Relaxed structures: K2NiF4

Shear strain was applied to K2NiF4 between [100] and [001]. The strain is the decrease of the right angle between them, in hundredths of a radian. Only the atoms relaxed in the strained cells.

K2NiF4 (I4/mmm), +1.12% shear strain between [100] and [001], spin-polarized, relaxed in PBEsol (VASP):
{"group": "C2/m", "cell": {"a": 13.52, "b": 3.983, "c": 3.983, "beta": 106.49}, "sites": [["F", "2b", 0, 0.5, 0], ["F", "2c", 0, 0, 0.5], ["F", "4i", 0.1534, 0, 0.1497], ["K", "4i", 0.1447, 0.5, 0.6422], ["Ni", "2a", 0, 0, 0]]}

K2NiF4 (I4/mmm), +2.25% shear strain between [100] and [001], spin-polarized, relaxed in PBEsol (VASP):
{"group": "C2/m", "cell": {"a": 13.478, "b": 3.983, "c": 3.984, "beta": 105.9}, "sites": [["F", "2b", 0, 0.5, 0], ["F", "2c", 0, 0, 0.5], ["F", "4i", 0.1534, 0, 0.1461], ["K", "4i", 0.1448, 0.5, 0.6397], ["Ni", "2a", 0, 0, 0]]}

K2NiF4 (I4/mmm), +3.38% shear strain between [100] and [001], spin-polarized, relaxed in PBEsol (VASP):
{"group": "C2/m", "cell": {"a": 13.435, "b": 3.983, "c": 3.984, "beta": 105.3}, "sites": [["F", "2b", 0, 0.5, 0], ["F", "2c", 0, 0, 0.5], ["F", "4i", 0.1534, 0, 0.1425], ["K", "4i", 0.1448, 0.5, 0.6369], ["Ni", "2a", 0, 0, 0]]}
